Relaxed structures: Sn2CN4

In Sn2CN4, every N atom was replaced by P or As. Each began in the structure of Sn2CN4, and the atoms and the lattice relaxed within its symmetry.

Sn2CN4 (Aea2), relaxed in vdW-DF2 (VASP):
{"group": "Aea2", "cell": {"a": 6.349, "b": 15.242, "c": 5.786}, "sites": [["C", "4a", 0, 0, 0.0832], ["N", "8b", 0.0461, 0.4219, 0.5971], ["N", "8b", 0.1154, 0.2102, 0.6189], ["Sn", "8b", 0.0845, 0.1939, 0.9754]]}

Sn2CP4 (Aea2), relaxed in PBEsol (our DFT code):
{"group": "Aea2", "cell": {"a": 6.619, "b": 15.738, "c": 6.366}, "sites": [["C", "4a", 0, 0, 0.1336], ["P", "8b", 0.0417, 0.161, 0.5496], ["P", "8b", 0.1201, 0.41, 0.6731], ["Sn", "8b", 0.0913, 0.1916, 0.9435]]}

Sn2CP4 (Aea2), relaxed in vdW-DF2 (VASP):
{"group": "Aea2", "cell": {"a": 7.118, "b": 16.738, "c": 6.792}, "sites": [["C", "4a", 0, 0, 0.1251], ["P", "8b", 0.0666, 0.1704, 0.5662], ["P", "8b", 0.123, 0.4177, 0.6513], ["Sn", "8b", 0.0812, 0.1909, 0.953]]}

Sn2CAs4 (Aea2), relaxed in PBEsol (our DFT code):
{"group": "Aea2", "cell": {"a": 6.911, "b": 16.458, "c": 6.624}, "sites": [["As", "8b", 0.0447, 0.1602, 0.5526], ["As", "8b", 0.125, 0.4083, 0.671], ["C", "4a", 0, 0, 0.1255], ["Sn", "8b", 0.0905, 0.1939, 0.9466]]}

Sn2CAs4 (Aea2), relaxed in vdW-DF2 (VASP):
{"group": "Aea2", "cell": {"a": 7.39, "b": 17.523, "c": 7.055}, "sites": [["As", "8b", 0.0585, 0.167, 0.5599], ["As", "8b", 0.1252, 0.4137, 0.6597], ["C", "4a", 0, 0, 0.1265], ["Sn", "8b", 0.0846, 0.192, 0.9501]]}
